Relaxed structures: Ba2Nb5O9

In Ba2Nb5O9, one Nb atom in 10 (4-fold site) was replaced by Ca or Fe. All runs used one cell of 32 atoms, in which the atoms and the lattice relaxed.

Ca substituting for Nb (4-fold site) in Ba2Nb5O9 (P4/mmm), 1 in 10, relaxed in r2SCAN:
{"group": "Fmmm", "cell": {"a": 8.313, "b": 8.434, "c": 24.7}, "sites": [["Ba", "16m", 0, 0.2488, 0.334], ["Ca", "4b", 0, 0, 0.5], ["Nb", "4a", 0, 0, 0], ["Nb", "8d", 0.25, 0, 0.25], ["Nb", "8e", 0.25, 0.25, 0], ["Nb", "16n", 0.2492, 0, 0.084], ["O", "8f", 0.25, 0.25, 0.25], ["O", "8h", 0, 0.2404, 0], ["O", "8i", 0, 0, 0.0864], ["O", "8i", 0, 0, 0.2523], ["O", "8i", 0, 0, 0.4077], ["O", "16j", 0.25, 0.25, 0.0864], ["O", "16n", 0.2422, 0, 0.1703]]}

Ca substituting for Nb (4-fold site) in Ba2Nb5O9 (P4/mmm), 1 in 10, relaxed in PBEsol:
{"group": "Fmmm", "cell": {"a": 8.258, "b": 8.372, "c": 24.54}, "sites": [["Ba", "16m", 0, 0.2495, 0.3338], ["Ca", "4b", 0, 0, 0.5], ["Nb", "4a", 0, 0, 0], ["Nb", "8d", 0.25, 0, 0.25], ["Nb", "8e", 0.25, 0.25, 0], ["Nb", "16n", 0.25, 0, 0.4154], ["O", "8f", 0.25, 0.25, 0.25], ["O", "8h", 0, 0.2408, 0], ["O", "8i", 0, 0, 0.0863], ["O", "8i", 0, 0, 0.2526], ["O", "8i", 0, 0, 0.4072], ["O", "16j", 0.25, 0.25, 0.0865], ["O", "16n", 0.2414, 0, 0.1698]]}

Fe substituting for Nb (4-fold site) in Ba2Nb5O9 (P4/mmm), 1 in 10, spin-polarized, relaxed in r2SCAN:
{"group": "Fmmm", "cell": {"a": 8.255, "b": 8.371, "c": 24.414}, "sites": [["Ba", "16m", 0, 0.2488, 0.1652], ["Fe", "4b", 0, 0, 0.5], ["Nb", "4a", 0, 0, 0], ["Nb", "8d", 0.25, 0, 0.25], ["Nb", "8e", 0.25, 0.25, 0], ["Nb", "16n", 0.2468, 0, 0.4191], ["O", "8f", 0.25, 0.25, 0.25], ["O", "8h", 0, 0.2496, 0], ["O", "8i", 0, 0, 0.0865], ["O", "8i", 0, 0, 0.2501], ["O", "8i", 0, 0, 0.4161], ["O", "16j", 0.25, 0.25, 0.0864], ["O", "16n", 0.2493, 0, 0.1692]]}

Fe substituting for Nb (4-fold site) in Ba2Nb5O9 (P4/mmm), 1 in 10, spin-polarized, relaxed in PBEsol:
{"group": "Fmmm", "cell": {"a": 8.196, "b": 8.303, "c": 24.263}, "sites": [["Ba", "16m", 0, 0.2484, 0.1653], ["Fe", "4b", 0, 0, 0.5], ["Nb", "4a", 0, 0, 0], ["Nb", "8d", 0.25, 0, 0.25], ["Nb", "8e", 0.25, 0.25, 0], ["Nb", "16n", 0.2463, 0, 0.4184], ["O", "8f", 0.25, 0.25, 0.25], ["O", "8h", 0, 0.2498, 0], ["O", "8i", 0, 0, 0.0866], ["O", "8i", 0, 0, 0.25], ["O", "8i", 0, 0, 0.4167], ["O", "16j", 0.25, 0.25, 0.0865], ["O", "16n", 0.2493, 0, 0.1686]]}
